Relaxed structures: SrAlSiN3

In SrAlSiN3, one N atom in 24 (next to 1 Al and 2 Si) was replaced by C, P or S. All runs used one cell of 48 atoms, in which the atoms and the lattice relaxed.

SrAlSiN3 (P21), relaxed in r2SCAN:
{"group": "P2_1", "cell": {"a": 5.692, "b": 5.16, "c": 5.726, "beta": 119.36}, "sites": [["Al", "2a", 0.4737, 0.9811, 0.8266], ["N", "2a", 0.1386, 0.1564, 0.6033], ["N", "2a", 0.2832, 0.4997, 0.2997], ["N", "2a", 0.3826, 0.6322, 0.8354], ["Si", "2a", 0.1708, 0.4867, 0.5277], ["Sr", "2a", 0.1834, 0.9993, 0.1892]]}

SrAlSiN3 (P21), relaxed in PBEsol:
{"group": "P2_1", "cell": {"a": 5.694, "b": 5.156, "c": 5.735, "beta": 119.5}, "sites": [["Al", "2a", 0.4751, 0.9811, 0.8278], ["N", "2a", 0.1399, 0.1553, 0.6018], ["N", "2a", 0.2783, 0.5012, 0.2944], ["N", "2a", 0.385, 0.6309, 0.8339], ["Si", "2a", 0.17, 0.4862, 0.5259], ["Sr", "2a", 0.1843, 0.0007, 0.1911]]}

SrAlSiN3 (P21), relaxed in r2SCAN+D4:
{"group": "P2_1", "cell": {"a": 5.679, "b": 5.148, "c": 5.712, "beta": 119.36}, "sites": [["Al", "2a", 0.4738, 0.9812, 0.8267], ["N", "2a", 0.1388, 0.1563, 0.6035], ["N", "2a", 0.2827, 0.4997, 0.299], ["N", "2a", 0.3825, 0.6324, 0.8354], ["Si", "2a", 0.1707, 0.4866, 0.5275], ["Sr", "2a", 0.183, 0.9991, 0.1886]]}

C substituting for N (next to 1 Al and 2 Si) in SrAlSiN3 (P21), 1 in 24, spin-polarized, relaxed in r2SCAN:
48
Lattice="-2.9064 -5.1854 -4.9868 2.9051 -5.1911 4.9934 -8.5189 -0.0043 4.9857" pbc="T T T"
N -2.137 -5.179 -3.508
Si -3.411 -5.256 -2.355
N -3.809 -6.961 -1.989
Al -2.526 -7.853 -0.864
Sr -6.243 -5.198 -0.928
N -3.023 -4.539 -0.816
Al -2.459 -2.737 -0.837
N -8.362 -7.098 0.823
N -2.676 -7.107 0.828
N -2.648 -1.892 0.817
Sr -5.206 -7.796 0.93
Al -8.91 -5.289 0.861
Al -3.181 -5.294 0.87
Sr -5.179 -2.605 0.943
Sr 0.529 -2.585 0.942
Sr 0.523 -7.801 0.952
N -4.924 -5.199 1.499
N 0.781 -5.17 1.504
N -1.928 -9.596 1.992
N -7.604 -4.384 1.963
N -1.903 -4.331 1.96
Si -8.017 -7.854 2.361
Si -2.342 -7.892 2.35
Si -7.997 -2.676 2.36
Si -2.305 -2.643 2.352
Si -6.212 -5.264 2.627
Si -0.51 -5.19 2.639
N -6.617 -6.972 3.012
C -0.907 -6.96 3.048
N -6.599 -1.788 2.994
N -9.296 -7.784 3.503
N -3.603 -7.807 3.509
N -9.24 -2.633 3.531
N -3.585 -2.593 3.494
Sr -9.008 -5.205 4.05
Sr -3.327 -5.193 4.018
Sr 2.347 -5.201 4.041
Al -5.343 -7.888 4.135
Al -5.326 -2.698 4.12
N -5.878 -9.695 4.167
N -5.869 -4.509 4.165
N -0.179 -4.451 4.182
N -5.475 -7.105 5.826
Al -0.303 -5.288 5.847
Al -5.996 -5.291 5.856
N -2.045 -5.194 6.471
N -4.719 -4.381 6.975
Si -3.318 -5.264 7.618

C substituting for N (next to 1 Al and 2 Si) in SrAlSiN3 (P21), 1 in 24, spin-polarized, relaxed in PBEsol:
48
Lattice="-2.9014 -5.1821 -4.9823 2.8986 -5.1867 4.9886 -8.5256 -0.0054 4.9949" pbc="T T T"
N -2.15 -5.17 -3.53
Si -3.412 -5.254 -2.359
N -3.797 -6.959 -1.986
Al -2.519 -7.845 -0.856
Sr -6.246 -5.19 -0.93
N -3.002 -4.542 -0.822
Al -2.458 -2.731 -0.832
N -8.382 -7.1 0.841
N -2.693 -7.108 0.839
N -2.658 -1.894 0.828
Sr -5.204 -7.785 0.945
Al -8.919 -5.288 0.866
Al -3.186 -5.29 0.866
Sr 0.518 -7.788 0.965
Sr -5.174 -2.594 0.951
Sr 0.526 -2.578 0.953
N -4.939 -5.187 1.478
N 0.765 -5.16 1.482
N -1.944 -9.592 2.002
N -7.618 -4.389 1.974
N -1.916 -4.333 1.963
Si -8.021 -7.855 2.377
Si -2.339 -7.884 2.364
Si -7.998 -2.68 2.376
Si -2.305 -2.644 2.364
Si -6.217 -5.264 2.624
Si -0.521 -5.197 2.636
N -6.613 -6.974 3.01
N -6.59 -1.795 2.992
C -0.913 -6.956 3.054
N -9.287 -7.77 3.539
N -3.601 -7.8 3.534
N -3.576 -2.586 3.523
N -9.229 -2.625 3.568
Sr -3.33 -5.186 4.009
Sr 2.338 -5.189 4.027
Al -5.349 -7.882 4.147
Sr -9.014 -5.194 4.051
Al -5.326 -2.697 4.131
N -5.87 -9.694 4.165
N -5.861 -4.512 4.162
N -0.168 -4.45 4.175
N -5.501 -7.106 5.84
Al -0.315 -5.283 5.839
Al -6.01 -5.288 5.856
N -2.067 -5.183 6.446
N -4.739 -4.386 6.983
Si -3.329 -5.264 7.61

C substituting for N (next to 1 Al and 2 Si) in SrAlSiN3 (P21), 1 in 24, spin-polarized, relaxed in r2SCAN+D4:
48
Lattice="-2.8988 -5.1722 -4.9744 2.8967 -5.1766 4.9801 -8.4951 -0.0045 4.9728" pbc="T T T"
N -2.133 -5.166 -3.502
Si -3.404 -5.242 -2.351
N -3.798 -6.942 -1.984
Al -2.52 -7.832 -0.863
Sr -6.225 -5.185 -0.924
N -3.016 -4.526 -0.816
Al -2.454 -2.729 -0.835
N -8.337 -7.077 0.822
N -2.669 -7.089 0.824
N -2.641 -1.885 0.815
Sr -5.193 -7.776 0.925
Sr 0.521 -7.781 0.947
Al -8.885 -5.275 0.858
Al -3.174 -5.281 0.865
Sr -5.165 -2.599 0.939
Sr 0.528 -2.579 0.938
N -4.912 -5.185 1.492
N 0.778 -5.156 1.496
N -1.899 -4.322 1.948
N -1.924 -9.569 1.983
N -7.584 -4.373 1.957
Si -2.335 -7.868 2.345
Si -2.297 -2.638 2.345
Si -7.995 -7.834 2.356
Si -7.973 -2.669 2.354
Si -6.195 -5.251 2.62
Si -0.511 -5.178 2.631
N -6.6 -6.955 3.007
C -0.905 -6.941 3.039
N -6.579 -1.784 2.99
N -9.27 -7.763 3.497
N -3.593 -7.787 3.503
N -9.213 -2.627 3.526
N -3.573 -2.586 3.487
Sr -8.983 -5.193 4.042
Sr -3.317 -5.18 4.008
Sr 2.339 -5.188 4.032
Al -5.328 -7.867 4.126
Al -5.309 -2.69 4.112
N -5.863 -9.669 4.155
N -5.853 -4.495 4.153
N -0.182 -4.438 4.171
N -5.459 -7.084 5.811
Al -5.98 -5.276 5.84
Al -0.304 -5.273 5.831
N -2.042 -5.18 6.451
N -4.708 -4.37 6.955
Si -3.31 -5.25 7.597

P substituting for N (next to 1 Al and 2 Si) in SrAlSiN3 (P21), 1 in 24, relaxed in r2SCAN:
48
Lattice="-2.9961 -5.2288 -4.9946 2.9391 -5.2337 5.0326 -8.6002 -0.0656 4.9507" pbc="T T T"
N -2.242 -5.2 -3.501
Si -3.489 -5.319 -2.314
N -3.878 -7.03 -1.922
Sr -6.471 -5.268 -0.915
Al -2.546 -7.893 -0.842
N -2.975 -4.645 -0.78
Al -2.305 -2.897 -0.668
N -8.548 -7.186 0.768
Al -9.096 -5.368 0.811
Sr -5.295 -7.895 0.892
N -2.751 -7.214 0.859
Al -3.217 -5.392 0.898
Sr -5.161 -2.675 0.922
N -2.563 -1.925 0.891
Sr 0.457 -7.842 1.046
Sr 0.545 -2.547 0.953
N -4.987 -5.278 1.468
N 0.785 -5.121 1.498
N -7.697 -4.466 1.851
N -1.934 -4.349 1.999
N -2.035 -9.768 2.083
Si -2.574 -8.109 2.328
Si -8.155 -7.956 2.296
Si -8.079 -2.752 2.283
Si -2.3 -2.659 2.422
Si -6.302 -5.342 2.56
Si -0.473 -5.062 2.647
N -6.767 -7.045 2.944
N -6.672 -1.848 2.891
N -3.864 -7.99 3.42
P -1.05 -7.019 3.37
N -9.401 -7.891 3.475
N -9.257 -2.749 3.53
N -3.636 -2.639 3.503
Sr -9.006 -5.344 3.986
Sr -3.434 -5.301 4.037
N -6.102 -9.823 4.146
Al -5.543 -8.006 4.107
N -5.982 -4.58 4.105
Al -5.406 -2.76 4.072
N -0.073 -4.442 4.224
N -5.627 -7.204 5.815
Al -6.084 -5.359 5.815
Al -0.291 -5.393 5.854
N -2.053 -5.28 6.466
N -4.754 -4.452 6.896
Si -3.359 -5.349 7.576
Sr -6.18 -5.284 8.999

S substituting for N (next to 1 Al and 2 Si) in SrAlSiN3 (P21), 1 in 24, relaxed in r2SCAN:
48
Lattice="-2.9672 -5.2151 -4.9927 2.9237 -5.2159 5.0187 -8.5999 -0.0485 4.9806" pbc="T T T"
N -2.223 -5.187 -3.49
N -4.935 -4.506 -2.905
Si -3.455 -5.308 -2.287
N -3.872 -7.013 -1.878
Sr -6.462 -5.243 -0.869
Al -2.511 -7.896 -0.832
N -2.941 -4.627 -0.76
Al -2.273 -2.904 -0.643
N -8.542 -7.145 0.773
Al -9.088 -5.333 0.819
Sr -5.284 -7.862 0.883
N -2.688 -7.202 0.888
Al -3.194 -5.378 0.918
Sr -5.157 -2.668 0.937
N -2.575 -1.933 0.896
Sr 0.525 -2.545 0.99
Sr 0.44 -7.801 1.062
N -4.966 -5.26 1.472
N 0.774 -5.14 1.471
N -7.682 -4.426 1.846
N -1.939 -4.356 2.055
Si -8.141 -7.918 2.294
Si -8.078 -2.717 2.281
Si -2.595 -8.1 2.352
Si -2.317 -2.651 2.45
Si -6.292 -5.315 2.553
Si -0.435 -4.98 2.637
N -6.752 -7.011 2.925
N -6.675 -1.818 2.888
S -1.06 -7.01 3.373
N -9.383 -7.869 3.487
N -3.832 -7.913 3.469
N -9.28 -2.697 3.517
N -3.659 -2.612 3.51
Sr -8.957 -5.325 3.971
N -6.098 -9.772 4.136
Al -5.547 -7.956 4.107
Sr -3.477 -5.26 4.052
N -5.999 -4.548 4.102
Al -5.432 -2.725 4.08
N -0.049 -4.478 4.239
N -5.638 -7.161 5.802
Al -6.097 -5.328 5.806
Al -0.277 -5.367 5.887
N -2.047 -5.245 6.459
N -4.756 -4.418 6.873
Si -3.366 -5.314 7.56
Sr -6.121 -5.258 9.008

S substituting for N (next to 1 Al and 2 Si) in SrAlSiN3 (P21), 1 in 24, relaxed in PBEsol:
48
Lattice="-2.9597 -5.2053 -4.9832 2.9157 -5.2097 5.0133 -8.6086 -0.0508 4.9917" pbc="T T T"
N -2.238 -5.169 -3.508
N -4.944 -4.51 -2.869
Si -3.451 -5.302 -2.28
N -3.857 -7.009 -1.864
Sr -6.478 -5.229 -0.857
Al -2.496 -7.882 -0.817
N -2.913 -4.631 -0.757
Al -2.257 -2.904 -0.625
N -8.571 -7.14 0.79
Al -9.104 -5.324 0.826
Sr -5.273 -7.843 0.898
N -2.694 -7.197 0.908
Al -3.194 -5.371 0.923
Sr -5.147 -2.655 0.947
N -2.588 -1.937 0.913
Sr 0.519 -2.535 1.005
Sr 0.425 -7.781 1.084
N 0.754 -5.129 1.445
N -4.975 -5.244 1.453
N -7.695 -4.427 1.848
N -1.954 -4.357 2.07
Si -8.145 -7.91 2.308
Si -8.083 -2.718 2.293
Si -2.602 -8.092 2.376
Si -6.298 -5.31 2.546
Si -2.32 -2.65 2.47
Si -0.438 -4.974 2.637
N -6.746 -7.006 2.918
N -6.667 -1.823 2.876
S -1.06 -6.995 3.393
N -9.371 -7.853 3.527
N -3.827 -7.889 3.514
N -3.657 -2.603 3.544
N -9.265 -2.687 3.555
Sr -8.951 -5.31 3.972
N -6.104 -9.764 4.134
Al -5.561 -7.945 4.12
Sr -3.489 -5.248 4.05
N -6.003 -4.549 4.099
Al -5.442 -2.724 4.087
N -0.028 -4.48 4.239
N -5.681 -7.161 5.815
Al -6.117 -5.325 5.805
Al -0.287 -5.361 5.885
N -2.066 -5.228 6.434
N -4.778 -4.419 6.869
Si -3.381 -5.311 7.545
Sr -6.125 -5.247 8.998

S substituting for N (next to 1 Al and 2 Si) in SrAlSiN3 (P21), 1 in 24, relaxed in r2SCAN+D4:
48
Lattice="-2.9599 -5.2014 -4.9791 2.9166 -5.2028 5.0056 -8.5809 -0.0486 4.9686" pbc="T T T"
N -2.218 -5.173 -3.484
N -4.925 -4.497 -2.896
Si -3.447 -5.295 -2.282
N -3.861 -6.997 -1.871
Sr -6.447 -5.23 -0.865
Al -2.505 -7.876 -0.829
N -2.933 -4.616 -0.758
Al -2.268 -2.897 -0.641
N -8.523 -7.125 0.773
Al -9.068 -5.317 0.818
Sr -5.272 -7.842 0.879
N -2.682 -7.184 0.887
Al -3.187 -5.365 0.916
Sr -5.147 -2.662 0.933
N -2.57 -1.928 0.895
Sr 0.525 -2.538 0.985
Sr 0.437 -7.78 1.057
N -4.955 -5.247 1.465
N 0.773 -5.125 1.465
N -7.665 -4.415 1.84
N -1.937 -4.347 2.048
Si -2.589 -8.079 2.349
Si -8.122 -7.898 2.29
Si -8.06 -2.71 2.276
Si -2.312 -2.646 2.445
Si -6.279 -5.302 2.547
Si -0.435 -4.97 2.629
N -6.736 -6.992 2.92
N -6.659 -1.813 2.882
S -1.057 -6.992 3.367
N -3.823 -7.891 3.466
N -9.361 -7.849 3.484
N -9.257 -2.69 3.513
N -3.65 -2.605 3.505
Sr -8.937 -5.311 3.966
Sr -3.47 -5.247 4.044
N -6.085 -9.746 4.126
Al -5.536 -7.934 4.099
N -5.987 -4.535 4.092
Al -5.42 -2.717 4.071
N -0.048 -4.468 4.228
N -5.627 -7.142 5.789
Al -6.083 -5.313 5.792
Al -0.277 -5.355 5.871
N -2.043 -5.231 6.44
N -4.746 -4.406 6.853
Si -3.359 -5.3 7.54
Sr -6.108 -5.246 8.985
